Crystal record: CsTiO6I (P312)

The starting structure is a calculated one, made by putting other elements into a structure from the Materials Project or the Crystallography Open Database and relaxing it with the learned potential PET-OMat.

Method
Our DFT code relaxed the cell in r2SCAN, with our DFT code's soft PAW datasets, plane waves to 500 eV, Gaussian smearing of 0.02 eV. That geometry also served for the hybrid HSE06 (VASP). A copy was also relaxed with PBEsol (our DFT code).

Computing times, on virtual CPUs of a shared AMD EPYC server
Method | k-points | One run
r2SCAN (our DFT code) | 6×6×4 | 33 s on 1 CPU
PBEsol (our DFT code) | 6×6×4 | 21 s on 1 CPU
r2SCAN+D3(BJ) (our DFT code) | 6×6×4 | 18 s on 1 CPU
HLE17 (VASP) | 6×6×4 | not given
PBEsol0 (VASP) | 4×4×2 | not given
HSE06 (VASP) | 4×4×2 | not given
PBEsol+DMFT (w2dynamics) | 8×8×6 | not given
One run is the wall time to compute the 9-atom cell from scratch, at fixed geometry with those k-points, plus any analysis of its bands, orbitals and charges, which differs between methods. DMFT's k-points and times are for primitive cells, which can have fewer atoms, and one run covers its bands and all the iterations of its loop.

Spin-orbit coupling is left out of the properties listed below, though the crystal holds I. The formation energy's elemental references include the I2 molecule.

Structure
The crystal is trigonal (P312). Its primitive cell in fractional coordinates:
a, b, c = 5.185, 5.185, 6.774 Å; α, β, γ = 90°, 90°, 120°
O 0.3959 0.0122 0.6589
O 0.9878 0.3837 0.6589
O 0.6163 0.6041 0.6589
O 0.9878 0.6041 0.3411
O 0.6163 0.0122 0.3411
O 0.3959 0.3837 0.3411
Ti 0.3333 0.6667 0.5
I 0.6667 0.3333 0.5
Cs 0 0 0

Stability
At 0 K, r2SCAN finds no imaginary vibration at the zone centre.

Properties
Property | Method and value
Band gap (eV) | r2SCAN gives 2.52, HSE06 gives 3.66, PBEsol gives 1.88
Formation energy (eV/atom) | r2SCAN gives −1.680, PBEsol gives −1.637
Volume per atom (Å³) | r2SCAN gives 17.53, PBEsol gives 17.35
Mean static permittivity | r2SCAN gives 9.5, PBEsol gives 10.2
Bulk modulus (GPa) | PBEsol gives 52

In r2SCAN the valence edge is mainly O p; the conduction edge is mainly Ti d and O p. Dynamical mean-field theory (PBEsol+DMFT in w2dynamics; U = 4.6 eV and J = 0.57 eV on Ti d; a static U of 3 eV on I p and 8 eV on O p) describes the paramagnet at 600 K. Such results depend on U and J, and a gap is typically 0.6 eV off. The paramagnet is an insulator, whose states are 0% Ti d just below the gap and 54% just above. It has a gap of about 3.3 eV and no large unscreened d moment.